Orthorhombic HfNbV2C4 from first principles

This crystal was built from HfNbTi2C4 (Pmm2; itself made from HfC by substitution) by replacing Ti by V.

How was it computed?
Structure relaxed by r2SCAN in our DFT code. Relaxed separately: the hybrid HSE06 (our DFT code), PBEsol (our DFT code) and the machine-learned potential PET-OMAD-S.

Computing times, on virtual CPUs of a shared AMD EPYC server
Method | k-points | One run
r2SCAN (our DFT code) | 11×8×6 | 87 s on 1 CPU
r2SCAN (VASP) | 11×8×6 | not given
PBEsol (our DFT code) | 11×8×6 | 65 s on 1 CPU
r2SCAN+SOC (our DFT code) | 11×8×6 | 2.7 min on 2 CPUs
HSE06 (our DFT code) | 9×7×5 | 2 min on 4 CPUs
PET-OMAD-S | n/a | under 1 s on 1 CPU
One run is the wall time to compute the 8-atom cell from scratch, at fixed geometry with those k-points, plus any analysis of its bands, orbitals and charges, which differs between methods.

The formation energy's elemental references include diamond-cubic C. HSE06 tends to make a metal's bands too wide and its moments too large, so a GGA is often nearer to measurement. The density of states is a broadened average over interpolated bands, and can be 20% or more from the value at the Fermi level itself.

Where are the atoms?
The crystal is orthorhombic (Pmm2). Its primitive cell in extended XYZ format, in Å:
8
Lattice="3.0781 0 0 0 4.39 0 0 0 6.1766" pbc="T T T"
C 0 2.195 0.082
C 1.539 0 4.71
C 0 2.195 3.045
C 1.539 0 1.437
V 0 0 0.02
V 1.539 2.195 1.478
Nb 1.539 2.195 4.715
Hf 0 0 3.042

What does the calculation predict?
Property | r2SCAN | HSE06 | PBEsol | PET-OMAD-S
Formation energy (eV/atom) | −0.666 | −0.615 | −0.589 | −0.611
Volume per atom (Å³) | 10.43 | 10.25 | 10.21 | 10.20
Bulk modulus (GPa) | n/a | n/a | 294 | 267
Density of states at E_F (states/eV per atom) | 0.41 | 0.30 | 0.44 | n/a
Shear modulus (GPa) | n/a | n/a | 194 | 158
Debye temperature from elasticity (K) | n/a | n/a | 723 | 655
Highest phonon at Γ (cm⁻¹) | n/a | n/a | 708 | 699

It has no band gap in r2SCAN, and the states at the Fermi level are mainly V d. It has none in HSE06 either.

What is known of its stability?
At 0 K, PET-OMAD-S finds it unstable, with imaginary vibration in a supercell of 32 atoms (down to 89i cm⁻¹).